Crystal record: Ti4FeAlN2 (P-6m2)

Ti4FeAlN2 was derived from Ti4CrAlN2 (P-6m2; itself made from Ti2AlN by substitution) by replacing Cr by Fe.

How was it computed?
Structure relaxed by PBEsol in the program Quantum ESPRESSO. Also run on that structure: r2SCAN (VASP). Relaxed separately: the machine-learned potential MACE-MPA-0.

Computing times, on virtual CPUs of a shared server
Method | k-points | One run
PBEsol (Quantum ESPRESSO) | 15×15×3 | 2.7 min on 8 CPUs
r2SCAN (VASP) | 15×15×3 | not given
MACE-MPA-0 | n/a | under 1 s on 1 CPU
One run is the wall time to compute the 8-atom cell from scratch, at fixed geometry with those k-points, plus any analysis of its bands, orbitals and charges, which differs between methods.

The density of states is a broadened average over interpolated bands, and can be 20% or more from the value at the Fermi level itself. The spins were started parallel, and another order may lie lower.

Where are the atoms?
{"space_group": "P-6m2 (No. 187)", "abc_angstrom": [2.926, 2.926, 12.98], "angles": [90, 90, 120], "sites": [["N", "2h", 0.3333, 0.6667, 0.2384], ["Al", "1f", 0.6667, 0.3333, 0.5], ["Ti", "2i", 0.6667, 0.3333, 0.1443], ["Ti", "2g", 0, 0, 0.3279], ["Fe", "1a", 0, 0, 0]]}

What is known of its stability?
At 0 K, MACE-MPA-0 finds no imaginary vibration in a supercell of 32 atoms.

What does the calculation predict?
Property | Method and value
Formation energy (eV/atom) | PBEsol gives −1.145, MACE-MPA-0 gives −1.065
Spin moment per atom (μB) | PBEsol gives 0.05, r2SCAN gives 0.14
Volume per atom (Å³) | PBEsol gives 12.03, MACE-MPA-0 gives 12.50
Bulk modulus (GPa) | MACE-MPA-0 gives 161
Density of states at E_F (states/eV per atom) | PBEsol gives 0.62, r2SCAN gives 0.68

It has no band gap in PBEsol, and the states at the Fermi level are mainly Ti d and Fe d.